Tetragonal Pb5S3Te2 from first principles

This crystal was built from Cd5S3Te2 (I-4m2; itself made from CdS by substitution) by replacing Cd by Pb.

How was it computed?
VASP relaxed the cell in PBE, with PBE PAW potentials (S, Te, Pb_d), a 450 eV cutoff, Gaussian smearing of 0.02 eV. That geometry also served for the hybrid HSE06 (VASP). A copy was also relaxed with the machine-learned potential PET-OMat-S.

Computing times, on virtual CPUs of a shared server
Method | k-points | One run
PBE (VASP) | 6×6×6 | 4.5 min on 2 CPUs
r2SCAN (VASP) | 6×6×6 | 20 min on 2 CPUs
HSE06 (VASP) | 3×3×3 | 4.2 min on 4 CPUs
PET-OMat-S | n/a | under 1 s on 1 CPU
One run is the wall time to compute the 10-atom cell from scratch, at fixed geometry with those k-points, plus any analysis of its bands, orbitals and charges, which differs between methods.

A machine-learned potential finds that this structure, once disturbed, distorts and gains at least 150 meV per atom. The HSE06 k-mesh misses a band edge, which was reached by a step of 0.37 eV along the PBE bands. Spin-orbit coupling is left out of the properties listed below, though the crystal holds Pb and Te. The formation energy's elemental references include the S8 molecule.

Where are the atoms?
The crystal is tetragonal (I-4m2). Its primitive cell in POSCAR format:
Pb5S3Te2
1.0
0 -4.9237 0
-4.9237 0 0
2.4619 -2.4619 -16.9496
S Pb Te
3 5 2
Direct
0.3388 0.1612 0.3224
0.75 0.75 0.5
0.1612 0.3388 0.6776
0 0 0
0.3828 0.6172 0.2343
0.7943 0.2057 0.4114
0.2057 0.7943 0.5886
0.6172 0.3828 0.7657
0.5584 0.9416 0.8832
0.9416 0.5584 0.1168

What does the calculation predict?
Property | PBE | HSE06 | PET-OMat-S
Band gap (eV) | 0.62 | 1.08 | n/a
Formation energy (eV/atom) | −0.302 | n/a | −0.327
Volume per atom (Å³) | 41.09 | n/a | 40.99

In PBE the gap is nearly direct; the valence edge is mainly S p and Te p; the conduction edge is mainly Pb p. Local-orbital PBEsol+D3(BJ) in the program SIESTA has no result, as its cell changes shape by over a third as it relaxes.

What is known of its stability?
At 0 K, PET-OMat-S finds a vibration that is very soft or unstable.